Relaxed structures: Na3MoO3F3

One point defect at a time was put into Na3MoO3F3: Na vacancy (site 2 of 3); Na vacancy (site 3 of 3). The perfect cell has 30 atoms. Its lattice was held, and the atoms relaxed.

Na3MoO3F3 (R3), relaxed in r2SCAN:
{"group": "R3", "cell": {"a": 5.591, "c": 14.54}, "sites": [["F", "9b", 0.025, 0.7463, 0.3692], ["Mo", "3a", 0, 0, 0.2656], ["Na", "3a", 0, 0, 0.4916], ["Na", "3a", 0, 0, 0.7749], ["Na", "3a", 0, 0, 0.9936], ["O", "9b", 0.0731, 0.3624, 0.882]]}

Na3MoO3F3 (R3), relaxed in r2SCAN+D3(BJ)-ATM:
{"group": "R3", "cell": {"a": 5.574, "c": 14.448}, "sites": [["F", "9b", 0.0792, 0.6919, 0.2973], ["Mo", "3a", 0, 0, 0.7346], ["Na", "3a", 0, 0, 0.006], ["Na", "3a", 0, 0, 0.225], ["Na", "3a", 0, 0, 0.508], ["O", "9b", 0.028, 0.4058, 0.4518]]}

A neutral Na vacancy (site 2 of 3) in Na3MoO3F3 (R3), 30-atom cell, spin-polarized, relaxed in r2SCAN:
29
Lattice="-5.5912 0 0 2.7956 4.8421 0 0 0 -14.5403" pbc="T T T"
F 0.775 1.949 -13.921
F -1.496 3.196 -13.921
F 0.72 4.539 -13.921
Na -2.796 1.614 -12.952
Na 0 3.228 -12.138
O -4.01 0.222 -11.389
O -0.983 1.258 -11.389
O -3.394 3.362 -11.389
Mo 0 0 -10.67
Na -2.796 1.614 -9.77
F 0.641 1.346 -9.166
F -1.95 3.614 -9.166
F 1.309 4.724 -9.166
Na 0 3.228 -8.18
Na 0 0 -7.388
O -3.375 0.137 -6.666
O -1.226 1.851 -6.666
O -3.785 2.855 -6.666
Mo -2.796 1.614 -5.877
Na 0 3.228 -4.812
F -1.972 0.4 -4.465
F -4.259 1.507 -4.465
F -2.156 2.935 -4.465
Na -2.796 1.614 -2.719
O -0.749 1.83 -1.596
O 1.585 3.279 -1.596
O -0.836 4.576 -1.596
Mo 0 3.228 -0.846
Na 0 0 -0.229

A neutral Na vacancy (site 2 of 3) in Na3MoO3F3 (R3), 30-atom cell, spin-polarized, relaxed in PBEsol:
29
Lattice="-5.6145 0 0 2.8072 4.8623 0 0 0 -14.6089" pbc="T T T"
F 0.77 1.959 -13.99
F -1.496 3.216 -13.99
F 0.726 4.55 -13.99
Na -2.807 1.621 -13.024
Na 0 3.242 -12.186
O -4.033 0.224 -11.428
O -0.985 1.257 -11.428
O -3.403 3.381 -11.428
Mo 0 0 -10.698
Na -2.807 1.621 -9.797
F 0.637 1.345 -9.209
F -1.962 3.638 -9.209
F 1.324 4.742 -9.209
Na 0 3.242 -8.212
Na 0 0 -7.389
O -3.382 0.141 -6.707
O -1.239 1.863 -6.707
O -3.801 2.858 -6.707
Mo -2.807 1.621 -5.914
Na 0 3.242 -4.851
F -1.987 0.407 -4.506
F -4.269 1.518 -4.506
F -2.166 2.938 -4.506
Na -2.807 1.621 -2.731
O -0.762 1.85 -1.595
O 1.586 3.278 -1.595
O -0.824 4.597 -1.595
Mo 0 3.242 -0.841
Na 0 0 -0.263

A neutral Na vacancy (site 2 of 3) in Na3MoO3F3 (R3), 30-atom cell, spin-polarized, relaxed in r2SCAN+D3(BJ)-ATM:
29
Lattice="-5.574 0 0 2.787 4.8272 0 0 0 -14.4476" pbc="T T T"
F 0.777 1.942 -13.837
F -1.494 3.183 -13.837
F 0.717 4.53 -13.837
Na -2.787 1.609 -12.871
Na 0 3.218 -12.062
O -3.993 0.223 -11.323
O -0.983 1.257 -11.323
O -3.384 3.347 -11.323
Mo 0 0 -10.605
Na -2.787 1.609 -9.701
F 0.64 1.344 -9.103
F -1.943 3.601 -9.103
F 1.303 4.71 -9.103
Na 0 3.218 -8.124
Na 0 0 -7.326
O -3.362 0.131 -6.623
O -1.219 1.85 -6.623
O -3.78 2.846 -6.623
Mo -2.787 1.609 -5.835
Na 0 3.218 -4.756
F -1.952 0.401 -4.426
F -4.251 1.49 -4.426
F -2.159 2.936 -4.426
Na -2.787 1.609 -2.692
O -0.74 1.816 -1.604
O 1.584 3.279 -1.604
O -0.845 4.56 -1.604
Mo 0 3.218 -0.854
Na 0 0 -0.23

A neutral Na vacancy (site 3 of 3) in Na3MoO3F3 (R3), 30-atom cell, spin-polarized, relaxed in r2SCAN:
29
Lattice="-5.5912 0 0 2.7956 4.8421 0 0 0 -14.5403" pbc="T T T"
F 0.859 2.009 -14.025
F -1.485 3.094 -14.025
F 0.626 4.581 -14.025
Na -2.796 1.614 -12.969
Na 0 3.228 -12.217
O -4.025 0.229 -11.468
O -0.982 1.242 -11.468
O -3.38 3.371 -11.468
Mo 0 0 -10.681
Na -2.796 1.614 -9.753
F 0.621 1.39 -9.292
F -1.902 3.609 -9.292
F 1.281 4.685 -9.292
Na 0 3.228 -8.184
O -3.234 0.104 -6.54
O -1.269 1.99 -6.54
O -3.884 2.749 -6.54
Mo -2.796 1.614 -5.762
Na 0 3.228 -4.861
F -1.928 0.409 -4.282
F -4.273 1.465 -4.282
F -2.186 2.968 -4.282
Na 0 0 -3.224
Na -2.796 1.614 -2.472
O -0.596 1.752 -1.712
O 1.577 3.45 -1.712
O -0.98 4.483 -1.712
Mo 0 3.228 -0.978
Na 0 0 -0.028

A neutral Na vacancy (site 3 of 3) in Na3MoO3F3 (R3), 30-atom cell, spin-polarized, relaxed in PBEsol:
29
Lattice="-5.6145 0 0 2.8072 4.8623 0 0 0 -14.6089" pbc="T T T"
F 0.854 2.022 -14.094
F -1.483 3.112 -14.094
F 0.63 4.591 -14.094
Na -2.807 1.621 -13.046
Na 0 3.242 -12.266
O -4.049 0.238 -11.53
O -0.989 1.236 -11.53
O -3.383 3.388 -11.53
Mo 0 0 -10.733
Na -2.807 1.621 -9.778
F 0.609 1.394 -9.358
F -1.904 3.638 -9.358
F 1.296 4.692 -9.358
Na 0 3.242 -8.195
O -3.22 0.105 -6.56
O -1.288 2.021 -6.56
O -3.913 2.736 -6.56
Mo -2.807 1.621 -5.776
Na 0 3.242 -4.893
F -1.937 0.419 -4.3
F -4.283 1.468 -4.3
F -2.202 2.975 -4.3
Na 0 0 -3.248
Na -2.807 1.621 -2.475
O -0.597 1.764 -1.712
O 1.578 3.464 -1.712
O -0.981 4.497 -1.712
Mo 0 3.242 -0.972
Na 0 0 -0.05

A neutral Na vacancy (site 3 of 3) in Na3MoO3F3 (R3), 30-atom cell, spin-polarized, relaxed in r2SCAN+D3(BJ)-ATM:
29
Lattice="-5.574 0 0 2.787 4.8272 0 0 0 -14.4476" pbc="T T T"
F 0.859 2.001 -13.932
F -1.483 3.083 -13.932
F 0.625 4.57 -13.932
Na -2.787 1.609 -12.883
Na 0 3.218 -12.134
O -4.008 0.229 -11.394
O -0.981 1.242 -11.394
O -3.372 3.356 -11.394
Mo 0 0 -10.608
Na -2.787 1.609 -9.683
F 0.622 1.386 -9.219
F -1.897 3.596 -9.219
F 1.276 4.672 -9.219
Na 0 3.218 -8.13
O -3.244 0.103 -6.511
O -1.255 1.967 -6.511
O -3.863 2.757 -6.511
Mo -2.787 1.609 -5.735
Na 0 3.218 -4.829
F -1.924 0.402 -4.258
F -4.263 1.465 -4.258
F -2.173 2.959 -4.258
Na 0 0 -3.211
Na -2.787 1.609 -2.453
O -0.595 1.742 -1.708
O 1.576 3.441 -1.708
O -0.981 4.472 -1.708
Mo 0 3.218 -0.976
Na 0 0 -0.022
